Computed properties of Li2GeWTe6 (R3)

This crystal was derived from Li2GeMoS6 (R3; itself made from LiAsO3 by substitution) by replacing Mo by W, then replacing S by Te.

The geometry is from PBEsol (GPAW, 500 eV cutoff) under symmetry constraints. Values from the machine-learned potential PET-MAD-S 1.6 follow a separate relaxation.

Computing times, on virtual CPUs of a shared server
Method | k-points | One run
PBEsol (GPAW) | 6×6×6 | 3.5 min on 2 CPUs
PET-MAD-S 1.6 | n/a | under 1 s on 1 CPU
One run is the wall time to compute the 10-atom cell from scratch, at fixed geometry with those k-points, plus any analysis of its bands, orbitals and charges, which differs between methods.

A machine-learned potential finds that this structure, once disturbed, distorts and gains at least 12 meV per atom. The density of states is a broadened average over interpolated bands, and can be 20% or more from the value at the Fermi level itself.

data_Li2GeWTe6
_symmetry_space_group_name_H-M 'R3'
_symmetry_Int_Tables_number 146
_cell_length_a 7.227
_cell_length_b 7.227
_cell_length_c 17.035
_cell_angle_alpha 90
_cell_angle_beta 90
_cell_angle_gamma 120
loop_
_atom_site_label
_atom_site_fract_x
_atom_site_fract_y
_atom_site_fract_z
Li1 0 0 0.1482
Li2 0 0 0.8574
Te1 0.3175 0.3562 0.2443
Te2 0.3646 0.0083 0.087
Ge1 0 0 0.3269
W1 0 0 0.6736

At 0 K, PET-MAD-S 1.6 finds it unstable against strain.

Method | Formation energy (eV/atom) | Volume per atom (Å³) | Density of states at E_F (states/eV per atom)
PBEsol | −0.169 | 25.69 | 0.62
PET-MAD-S 1.6 | −0.231 | 26.55 | n/a

It has no band gap in PBEsol, and the states at the Fermi level are mainly Te p and W d.